Relaxed structures: Ni5GaBi

In Ni5GaBi, one Bi atom in 4 was replaced by Ge, In or Sn. All runs used one cell of 28 atoms, in which the atoms and the lattice relaxed.

Ni5GaBi (P4/mmm), relaxed in HSE06:
{"group": "P4/mmm", "cell": {"a": 3.646, "c": 7.049}, "sites": [["Bi", "1b", 0, 0, 0.5], ["Ga", "1c", 0.5, 0.5, 0], ["Ni", "1a", 0, 0, 0], ["Ni", "4i", 0, 0.5, 0.2362]]}

Ge substituting for Bi in Ni5GaBi (P4/mmm), 1 in 4, relaxed in r2SCAN:
{"group": "I4/mmm", "cell": {"a": 7.193, "c": 14.176}, "sites": [["Bi", "2b", 0, 0, 0.5], ["Bi", "4c", 0, 0.5, 0], ["Ga", "8f", 0.25, 0.25, 0.25], ["Ge", "2a", 0, 0, 0], ["Ni", "4d", 0, 0.5, 0.25], ["Ni", "4e", 0, 0, 0.2482], ["Ni", "16n", 0, 0.242, 0.1268], ["Ni", "16n", 0, 0.2505, 0.3664]]}

Ge substituting for Bi in Ni5GaBi (P4/mmm), 1 in 4, relaxed in PBEsol:
{"group": "I4/mmm", "cell": {"a": 7.124, "c": 14.291}, "sites": [["Bi", "2b", 0, 0, 0.5], ["Bi", "4c", 0, 0.5, 0], ["Ga", "8f", 0.25, 0.25, 0.25], ["Ge", "2a", 0, 0, 0], ["Ni", "4d", 0, 0.5, 0.25], ["Ni", "4e", 0, 0, 0.2482], ["Ni", "16n", 0, 0.2425, 0.1266], ["Ni", "16n", 0, 0.2506, 0.3668]]}

Ge substituting for Bi in Ni5GaBi (P4/mmm), 1 in 4, relaxed in HSE06:
{"group": "I4/mmm", "cell": {"a": 7.27, "c": 13.844}, "sites": [["Bi", "2b", 0, 0, 0.5], ["Bi", "4c", 0, 0.5, 0], ["Ga", "8f", 0.25, 0.25, 0.25], ["Ge", "2a", 0, 0, 0], ["Ni", "4d", 0, 0.5, 0.25], ["Ni", "4e", 0, 0, 0.2481], ["Ni", "16n", 0, 0.2418, 0.125], ["Ni", "16n", 0, 0.2505, 0.368]]}

In substituting for Bi in Ni5GaBi (P4/mmm), 1 in 4, relaxed in r2SCAN:
{"group": "I4/mmm", "cell": {"a": 7.14, "c": 14.642}, "sites": [["Bi", "2b", 0, 0, 0.5], ["Bi", "4c", 0, 0.5, 0], ["Ga", "8f", 0.25, 0.25, 0.25], ["In", "2a", 0, 0, 0], ["Ni", "4d", 0, 0.5, 0.25], ["Ni", "4e", 0, 0, 0.2497], ["Ni", "16n", 0, 0.2473, 0.1334], ["Ni", "16n", 0, 0.2502, 0.3666]]}

In substituting for Bi in Ni5GaBi (P4/mmm), 1 in 4, relaxed in PBEsol:
{"group": "I4/mmm", "cell": {"a": 7.092, "c": 14.68}, "sites": [["Bi", "2b", 0, 0, 0.5], ["Bi", "4c", 0, 0.5, 0], ["Ga", "8f", 0.25, 0.25, 0.25], ["In", "2a", 0, 0, 0], ["Ni", "4d", 0, 0.5, 0.25], ["Ni", "4e", 0, 0, 0.2497], ["Ni", "16n", 0, 0.2475, 0.133], ["Ni", "16n", 0, 0.2502, 0.3668]]}

In substituting for Bi in Ni5GaBi (P4/mmm), 1 in 4, relaxed in HSE06:
{"group": "I4/mmm", "cell": {"a": 7.223, "c": 14.285}, "sites": [["Bi", "2b", 0, 0, 0.5], ["Bi", "4c", 0, 0.5, 0], ["Ga", "8f", 0.25, 0.25, 0.25], ["In", "2a", 0, 0, 0], ["Ni", "4d", 0, 0.5, 0.25], ["Ni", "4e", 0, 0, 0.2496], ["Ni", "16n", 0, 0.2482, 0.1325], ["Ni", "16n", 0, 0.2501, 0.3683]]}

Sn substituting for Bi in Ni5GaBi (P4/mmm), 1 in 4, relaxed in r2SCAN:
{"group": "I4/mmm", "cell": {"a": 7.17, "c": 14.5}, "sites": [["Bi", "2b", 0, 0, 0.5], ["Bi", "4c", 0, 0.5, 0], ["Ga", "8f", 0.25, 0.25, 0.25], ["Ni", "4d", 0, 0.5, 0.25], ["Ni", "4e", 0, 0, 0.2493], ["Ni", "16n", 0, 0.2472, 0.132], ["Ni", "16n", 0, 0.2501, 0.3665], ["Sn", "2a", 0, 0, 0]]}

Sn substituting for Bi in Ni5GaBi (P4/mmm), 1 in 4, relaxed in PBEsol:
{"group": "I4/mmm", "cell": {"a": 7.116, "c": 14.562}, "sites": [["Bi", "2b", 0, 0, 0.5], ["Bi", "4c", 0, 0.5, 0], ["Ga", "8f", 0.25, 0.25, 0.25], ["Ni", "4d", 0, 0.5, 0.25], ["Ni", "4e", 0, 0, 0.2493], ["Ni", "16n", 0, 0.2474, 0.1317], ["Ni", "16n", 0, 0.2501, 0.3668], ["Sn", "2a", 0, 0, 0]]}

Sn substituting for Bi in Ni5GaBi (P4/mmm), 1 in 4, relaxed in HSE06:
{"group": "I4/mmm", "cell": {"a": 7.267, "c": 14.094}, "sites": [["Bi", "2b", 0, 0, 0.5], ["Bi", "4c", 0, 0.5, 0], ["Ga", "8f", 0.25, 0.25, 0.25], ["Ni", "4d", 0, 0.5, 0.25], ["Ni", "4e", 0, 0, 0.2492], ["Ni", "16n", 0, 0.2477, 0.1308], ["Ni", "16n", 0, 0.25, 0.368], ["Sn", "2a", 0, 0, 0]]}
